Relaxed structures: TiPtNiZn

A uniaxial stress strained TiPtNiZn along [100]. Positive strain is tensile. The atoms and the rest of the lattice relaxed, so that the only stress is the imposed one.

TiPtNiZn (I-4m2), relaxed in LDA (VASP):
{"group": "I-4m2", "cell": {"a": 3.786, "c": 7.256}, "sites": [["Ni", "2d", 0, 0.5, 0.75], ["Pt", "2c", 0, 0.5, 0.25], ["Ti", "2a", 0, 0, 0], ["Zn", "2b", 0, 0, 0.5]]}

TiPtNiZn (I-4m2), relaxed in vdW-DF-cx (SIESTA):
{"group": "I-4m2", "cell": {"a": 3.848, "c": 7.268}, "sites": [["Ni", "2d", 0, 0.5, 0.75], ["Pt", "2c", 0, 0.5, 0.25], ["Ti", "2a", 0, 0, 0], ["Zn", "2b", 0, 0, 0.5]]}

TiPtNiZn (I-4m2), -0.75% uniaxial strain along [100], relaxed in r2SCAN (our DFT code):
{"group": "Imm2", "cell": {"a": 3.822, "b": 3.87, "c": 7.304}, "sites": [["Ni", "2b", 0, 0.5, 0.2498], ["Pt", "2b", 0, 0.5, 0.75], ["Ti", "2a", 0, 0, 0.9992], ["Zn", "2a", 0, 0, 0.501]]}

TiPtNiZn (I-4m2), -0.75% uniaxial strain along [100], relaxed in PBEsol (our DFT code):
{"group": "Imm2", "cell": {"a": 3.791, "b": 3.84, "c": 7.307}, "sites": [["Ni", "2b", 0, 0.5, 0.2498], ["Pt", "2b", 0, 0.5, 0.75], ["Ti", "2a", 0, 0, 0.9992], ["Zn", "2a", 0, 0, 0.501]]}

TiPtNiZn (I-4m2), -0.75% uniaxial strain along [100], relaxed in LDA (VASP):
{"group": "Imm2", "cell": {"a": 3.757, "b": 3.806, "c": 7.265}, "sites": [["Ni", "2b", 0, 0.5, 0.2498], ["Pt", "2b", 0, 0.5, 0.7501], ["Ti", "2a", 0, 0, 0.9991], ["Zn", "2a", 0, 0, 0.501]]}

TiPtNiZn (I-4m2), -0.75% uniaxial strain along [100], relaxed in HSE06 (our DFT code):
{"group": "Imm2", "cell": {"a": 3.842, "b": 3.892, "c": 7.235}, "sites": [["Ni", "2b", 0, 0.5, 0.2498], ["Pt", "2b", 0, 0.5, 0.75], ["Ti", "2a", 0, 0, 0.9992], ["Zn", "2a", 0, 0, 0.501]]}

TiPtNiZn (I-4m2), -0.75% uniaxial strain along [100], relaxed in vdW-DF-cx (SIESTA):
{"group": "Imm2", "cell": {"a": 3.819, "b": 3.868, "c": 7.279}, "sites": [["Ni", "2b", 0, 0.5, 0.2503], ["Pt", "2b", 0, 0.5, 0.7498], ["Ti", "2a", 0, 0, 0.9989], ["Zn", "2a", 0, 0, 0.501]]}

TiPtNiZn (I-4m2), -1.5% uniaxial strain along [100], relaxed in r2SCAN (our DFT code):
{"group": "Imm2", "cell": {"a": 3.793, "b": 3.889, "c": 7.315}, "sites": [["Ni", "2b", 0, 0.5, 0.2496], ["Pt", "2b", 0, 0.5, 0.7501], ["Ti", "2a", 0, 0, 0.9984], ["Zn", "2a", 0, 0, 0.5019]]}

TiPtNiZn (I-4m2), -1.5% uniaxial strain along [100], relaxed in PBEsol (our DFT code):
{"group": "Imm2", "cell": {"a": 3.763, "b": 3.859, "c": 7.318}, "sites": [["Ni", "2b", 0, 0.5, 0.2496], ["Pt", "2b", 0, 0.5, 0.7501], ["Ti", "2a", 0, 0, 0.9984], ["Zn", "2a", 0, 0, 0.5019]]}

TiPtNiZn (I-4m2), -1.5% uniaxial strain along [100], relaxed in LDA (VASP):
{"group": "Imm2", "cell": {"a": 3.729, "b": 3.826, "c": 7.275}, "sites": [["Ni", "2b", 0, 0.5, 0.2496], ["Pt", "2b", 0, 0.5, 0.7501], ["Ti", "2a", 0, 0, 0.9983], ["Zn", "2a", 0, 0, 0.5021]]}

TiPtNiZn (I-4m2), -1.5% uniaxial strain along [100], relaxed in HSE06 (our DFT code):
{"group": "Imm2", "cell": {"a": 3.813, "b": 3.911, "c": 7.247}, "sites": [["Ni", "2b", 0, 0.5, 0.2496], ["Pt", "2b", 0, 0.5, 0.75], ["Ti", "2a", 0, 0, 0.9984], ["Zn", "2a", 0, 0, 0.5019]]}

TiPtNiZn (I-4m2), -1.5% uniaxial strain along [100], relaxed in vdW-DF-cx (SIESTA):
{"group": "Imm2", "cell": {"a": 3.79, "b": 3.885, "c": 7.295}, "sites": [["Ni", "2b", 0, 0.5, 0.2501], ["Pt", "2b", 0, 0.5, 0.7499], ["Ti", "2a", 0, 0, 0.9981], ["Zn", "2a", 0, 0, 0.5019]]}

TiPtNiZn (I-4m2), -2.25% uniaxial strain along [100], relaxed in r2SCAN (our DFT code):
{"group": "Imm2", "cell": {"a": 3.764, "b": 3.909, "c": 7.327}, "sites": [["Ni", "2b", 0, 0.5, 0.2494], ["Pt", "2b", 0, 0.5, 0.7501], ["Ti", "2a", 0, 0, 0.9976], ["Zn", "2a", 0, 0, 0.5028]]}

TiPtNiZn (I-4m2), -2.25% uniaxial strain along [100], relaxed in PBEsol (our DFT code):
{"group": "Imm2", "cell": {"a": 3.734, "b": 3.878, "c": 7.33}, "sites": [["Ni", "2b", 0, 0.5, 0.2494], ["Pt", "2b", 0, 0.5, 0.7501], ["Ti", "2a", 0, 0, 0.9976], ["Zn", "2a", 0, 0, 0.5029]]}

TiPtNiZn (I-4m2), -2.25% uniaxial strain along [100], relaxed in LDA (VASP):
{"group": "Imm2", "cell": {"a": 3.7, "b": 3.846, "c": 7.287}, "sites": [["Ni", "2b", 0, 0.5, 0.2493], ["Pt", "2b", 0, 0.5, 0.7502], ["Ti", "2a", 0, 0, 0.9974], ["Zn", "2a", 0, 0, 0.5031]]}

TiPtNiZn (I-4m2), -2.25% uniaxial strain along [100], relaxed in HSE06 (our DFT code):
{"group": "Imm2", "cell": {"a": 3.784, "b": 3.928, "c": 7.261}, "sites": [["Ni", "2b", 0, 0.5, 0.2495], ["Pt", "2b", 0, 0.5, 0.75], ["Ti", "2a", 0, 0, 0.9977], ["Zn", "2a", 0, 0, 0.5028]]}

TiPtNiZn (I-4m2), -2.25% uniaxial strain along [100], relaxed in vdW-DF-cx (SIESTA):
{"group": "Imm2", "cell": {"a": 3.761, "b": 3.9, "c": 7.314}, "sites": [["Ni", "2b", 0, 0.5, 0.2497], ["Pt", "2b", 0, 0.5, 0.7499], ["Ti", "2a", 0, 0, 0.9974], ["Zn", "2a", 0, 0, 0.5029]]}

TiPtNiZn (I-4m2), -2.25% uniaxial strain along [100], other dimensions held, relaxed in r2SCAN (our DFT code):
{"group": "Imm2", "cell": {"a": 3.764, "b": 3.851, "c": 7.293}, "sites": [["Ni", "2b", 0, 0.5, 0.2496], ["Pt", "2b", 0, 0.5, 0.7501], ["Ti", "2a", 0, 0, 0.9986], ["Zn", "2a", 0, 0, 0.5017]]}

TiPtNiZn (I-4m2), -2.25% uniaxial strain along [100], other dimensions held, relaxed in PBEsol (our DFT code):
{"group": "Imm2", "cell": {"a": 3.734, "b": 3.82, "c": 7.297}, "sites": [["Ni", "2b", 0, 0.5, 0.2496], ["Pt", "2b", 0, 0.5, 0.7501], ["Ti", "2a", 0, 0, 0.9985], ["Zn", "2a", 0, 0, 0.5017]]}

TiPtNiZn (I-4m2), -2.25% uniaxial strain along [100], other dimensions held, relaxed in LDA (VASP):
{"group": "Imm2", "cell": {"a": 3.7, "b": 3.786, "c": 7.256}, "sites": [["Ni", "2b", 0, 0.5, 0.2496], ["Pt", "2b", 0, 0.5, 0.7501], ["Ti", "2a", 0, 0, 0.9985], ["Zn", "2a", 0, 0, 0.5018]]}

TiPtNiZn (I-4m2), -2.25% uniaxial strain along [100], other dimensions held, relaxed in HSE06 (our DFT code):
{"group": "Imm2", "cell": {"a": 3.784, "b": 3.871, "c": 7.226}, "sites": [["Ni", "2b", 0, 0.5, 0.2497], ["Pt", "2b", 0, 0.5, 0.75], ["Ti", "2a", 0, 0, 0.9986], ["Zn", "2a", 0, 0, 0.5017]]}

TiPtNiZn (I-4m2), -2.25% uniaxial strain along [100], other dimensions held, relaxed in vdW-DF-cx (SIESTA):
{"group": "Imm2", "cell": {"a": 3.761, "b": 3.848, "c": 7.268}, "sites": [["Ni", "2b", 0, 0.5, 0.2498], ["Pt", "2b", 0, 0.5, 0.75], ["Ti", "2a", 0, 0, 0.9984], ["Zn", "2a", 0, 0, 0.5018]]}
